Crystal record: Cs2AuInH6 (Cm)

This crystal was modelled from Cs2AuGaH6 (Cm) by replacing Ga by In.

We optimised the atoms and lattice with plane-wave PBEsol in our DFT code, keeping the symmetry. We then ran rMS-RPBEl (VASP) on the result. For comparison we relaxed it with the hybrid HSE06 (our DFT code) and the machine-learned potential PET-OMat-S.

Computing times, on virtual CPUs of a shared Intel Xeon server
Method | k-points | One run
PBEsol (our DFT code) | 5×5×6 | 85 s on 1 CPU
rMS-RPBEl (VASP) | 5×5×6 | not given
r2SCAN (our DFT code) | 5×5×6 | 80 s on 1 CPU
DD-RSH-CAM (VASP) | 3×3×3 | not given
HSE06 (our DFT code) | 3×3×3 | 1.7 min on 1 CPU
PET-OMat-S | n/a | under 1 s on 1 CPU
One run is the wall time to compute the 10-atom cell from scratch, at fixed geometry with those k-points, plus any analysis of its bands, orbitals and charges, which differs between methods. One run of DD-RSH-CAM (VASP) leaves out the run for its permittivity. Semilocal runs correct the energies, forces and stresses of HSE06 (our DFT code) for a coarse k-mesh, and a single run's time leaves them out.

rMS-RPBEl is a regularised meta-GGA “made simple”, meant for molecules on metals. rMS-RPBEl typically makes a semiconductor's gap 0.8 eV too narrow. The HSE06 k-mesh is coarse, which can put its gap about 0.05 eV off.

The crystal is monoclinic (Cm). Its primitive cell in POSCAR format:
Cs2AuInH6
1.0
-4.4857 2.6413 -3.5383
4.4857 2.6413 -3.5383
0 -6.4198 0.0448
H In Cs Au
6 1 2 1
Direct
0.2121 0.2121 0.9155
0.662 0.662 0.8579
0.6749 0.6749 0.4262
0.9564 0.9564 0.2739
0.2172 0.5538 0.4041
0.5538 0.2172 0.4041
0.5146 0.5146 0.5084
0.7434 0.2255 0.984
0.2255 0.7434 0.984
0.0837 0.0837 0.5932

In has 4 H at 1.76 to 1.79 Å.

Property | Method and value
Band gap (eV) | PBEsol gives 3.41, HSE06 gives 4.75, rMS-RPBEl gives 4.07
Formation energy (eV/atom) | PBEsol gives −0.138, HSE06 gives −0.155, PET-OMat-S gives −0.156
Volume per atom (Å³) | PBEsol gives 20.27, HSE06 gives 23.27, PET-OMat-S gives 23.55
Mean static permittivity | PBEsol gives 7.9
Bulk modulus (GPa) | PBEsol gives 8, HSE06 gives 7, PET-OMat-S gives 7
Harmonic-mean electron mass (m_e) | HSE06 gives 1.051
Harmonic-mean hole mass (m_e) | PBEsol gives 1.08, HSE06 gives 1.55

In PBEsol the gap is indirect. Local-orbital PBEsol in the program CP2K disagrees on the harmonic-mean electron mass, giving 0.694 m_e.

At 0 K, PBEsol finds no imaginary vibration at the zone centre.